Relaxed structures: TaNb14Sn

One point defect at a time was put into TaNb14Sn: Nb vacancy (site 1 of 5); Nb vacancy (site 2 of 5). The perfect cell has 32 atoms. Its lattice was held, and the atoms relaxed.

A neutral Nb vacancy (site 1 of 5) in TaNb14Sn (P4/mmm), 32-atom cell, relaxed in r2SCAN:
{"group": "I4/mmm", "cell": {"a": 9.376, "c": 13.289}, "sites": [["Nb", "2a", 0, 0, 0], ["Nb", "4c", 0, 0.5, 0], ["Nb", "8f", 0.25, 0.25, 0.25], ["Nb", "8h", 0.2458, 0.2458, 0], ["Nb", "16n", 0, 0.2363, 0.3813], ["Nb", "16n", 0, 0.2479, 0.1226], ["Sn", "4d", 0, 0.5, 0.25], ["Ta", "4e", 0, 0, 0.2437]]}

A neutral Nb vacancy (site 1 of 5) in TaNb14Sn (P4/mmm), 32-atom cell, relaxed in PBEsol:
{"group": "I4/mmm", "cell": {"a": 9.289, "c": 13.164}, "sites": [["Nb", "2a", 0, 0, 0], ["Nb", "4c", 0, 0.5, 0], ["Nb", "8f", 0.25, 0.25, 0.25], ["Nb", "8h", 0.2465, 0.2465, 0], ["Nb", "16n", 0, 0.2372, 0.3812], ["Nb", "16n", 0, 0.2477, 0.1226], ["Sn", "4d", 0, 0.5, 0.25], ["Ta", "4e", 0, 0, 0.2449]]}

A neutral Nb vacancy (site 2 of 5) in TaNb14Sn (P4/mmm), 32-atom cell, relaxed in r2SCAN:
{"group": "I4/mmm", "cell": {"a": 9.376, "c": 13.289}, "sites": [["Nb", "2b", 0, 0, 0.5], ["Nb", "4c", 0, 0.5, 0], ["Nb", "8f", 0.25, 0.25, 0.25], ["Nb", "8h", 0.2486, 0.2486, 0.5], ["Nb", "16n", 0, 0.2422, 0.1195], ["Nb", "16n", 0, 0.2629, 0.3774], ["Sn", "4e", 0, 0, 0.2618], ["Ta", "4d", 0, 0.5, 0.25]]}

A neutral Nb vacancy (site 2 of 5) in TaNb14Sn (P4/mmm), 32-atom cell, relaxed in PBEsol:
{"group": "I4/mmm", "cell": {"a": 9.289, "c": 13.164}, "sites": [["Nb", "2b", 0, 0, 0.5], ["Nb", "4c", 0, 0.5, 0], ["Nb", "8f", 0.25, 0.25, 0.25], ["Nb", "8h", 0.2495, 0.2495, 0.5], ["Nb", "16n", 0, 0.2417, 0.1198], ["Nb", "16n", 0, 0.2632, 0.3777], ["Sn", "4e", 0, 0, 0.2623], ["Ta", "4d", 0, 0.5, 0.25]]}
